Relaxed structures: TiAlO3

Biaxial strain was applied to TiAlO3 in the (001) plane. Positive strain is tensile. Indices refer to the conventional cell of the ordered crystal (Pnma). The atoms and the rest of the lattice relaxed, so that the only stress is the imposed one.

TiAlO3 (Pnma), spin-polarized, relaxed in BEEF-vdW (VASP):
{"group": "Pnma", "cell": {"a": 5.188, "b": 7.368, "c": 4.877}, "sites": [["Al", "4b", 0, 0, 0.5], ["O", "4c", 0.0564, 0.25, 0.6374], ["O", "8d", 0.1977, 0.0699, 0.1944], ["Ti", "4c", 0.0724, 0.75, 0.969]]}

TiAlO3 (Pnma), +1.5% biaxial strain in the (001) plane, spin-polarized, relaxed in r2SCAN (VASP):
{"group": "Pnma", "cell": {"a": 5.272, "b": 7.207, "c": 4.811}, "sites": [["Al", "4b", 0, 0, 0.5], ["O", "4c", 0.0552, 0.25, 0.6309], ["O", "8d", 0.1893, 0.0641, 0.1847], ["Ti", "4c", 0.0815, 0.75, 0.9734]]}

TiAlO3 (Pnma), +1.5% biaxial strain in the (001) plane, spin-polarized, relaxed in PBEsol (VASP):
{"group": "Pnma", "cell": {"a": 5.226, "b": 7.337, "c": 4.769}, "sites": [["Al", "4b", 0, 0, 0.5], ["O", "4c", 0.0581, 0.25, 0.6404], ["O", "8d", 0.1965, 0.0714, 0.1919], ["Ti", "4c", 0.0771, 0.75, 0.9661]]}

TiAlO3 (Pnma), +3% biaxial strain in the (001) plane, spin-polarized, relaxed in r2SCAN (VASP):
{"group": "Pnma", "cell": {"a": 5.35, "b": 7.314, "c": 4.769}, "sites": [["Al", "4b", 0, 0, 0.5], ["O", "4c", 0.0562, 0.25, 0.6327], ["O", "8d", 0.1899, 0.0655, 0.1858], ["Ti", "4c", 0.0834, 0.75, 0.9716]]}

TiAlO3 (Pnma), +3% biaxial strain in the (001) plane, spin-polarized, relaxed in PBEsol (VASP):
{"group": "Pnma", "cell": {"a": 5.304, "b": 7.446, "c": 4.723}, "sites": [["Al", "4b", 0, 0, 0.5], ["O", "4c", 0.0587, 0.25, 0.6423], ["O", "8d", 0.1978, 0.073, 0.1932], ["Ti", "4c", 0.0772, 0.75, 0.964]]}

TiAlO3 (Pnma), +4.5% biaxial strain in the (001) plane, spin-polarized, relaxed in r2SCAN (VASP):
{"group": "Pnma", "cell": {"a": 5.428, "b": 7.42, "c": 4.728}, "sites": [["Al", "4b", 0, 0, 0.5], ["O", "4c", 0.0566, 0.25, 0.6348], ["O", "8d", 0.1905, 0.067, 0.1875], ["Ti", "4c", 0.0856, 0.75, 0.9699]]}

TiAlO3 (Pnma), +4.5% biaxial strain in the (001) plane, spin-polarized, relaxed in PBEsol (VASP):
{"group": "Pnma", "cell": {"a": 5.381, "b": 7.554, "c": 4.679}, "sites": [["Al", "4b", 0, 0, 0.5], ["O", "4c", 0.0584, 0.25, 0.6442], ["O", "8d", 0.1992, 0.0745, 0.1949], ["Ti", "4c", 0.0771, 0.75, 0.9621]]}

TiAlO3 (Pnma), +4.5% biaxial strain in the (001) plane, spin-polarized, relaxed in BEEF-vdW (VASP):
{"group": "Pnma", "cell": {"a": 5.421, "b": 7.698, "c": 4.769}, "sites": [["Al", "4b", 0, 0, 0.5], ["O", "4c", 0.0487, 0.25, 0.649], ["O", "8d", 0.2097, 0.0769, 0.2076], ["Ti", "4c", 0.0586, 0.75, 0.9627]]}

TiAlO3 (Pnma), +4.5% biaxial strain in the (001) plane, other dimensions held, spin-polarized, relaxed in r2SCAN (VASP):
{"group": "Pnma", "cell": {"a": 5.428, "b": 7.42, "c": 4.854}, "sites": [["Al", "4b", 0, 0, 0.5], ["O", "4c", 0.0406, 0.25, 0.6486], ["O", "8d", 0.2121, 0.0758, 0.2122], ["Ti", "4c", 0.0528, 0.75, 0.9653]]}

TiAlO3 (Pnma), +4.5% biaxial strain in the (001) plane, other dimensions held, spin-polarized, relaxed in PBEsol (VASP):
{"group": "Pnma", "cell": {"a": 5.381, "b": 7.554, "c": 4.816}, "sites": [["Al", "4b", 0, 0, 0.5], ["O", "4c", 0.0593, 0.25, 0.646], ["O", "8d", 0.2015, 0.0752, 0.2005], ["Ti", "4c", 0.0726, 0.75, 0.9641]]}
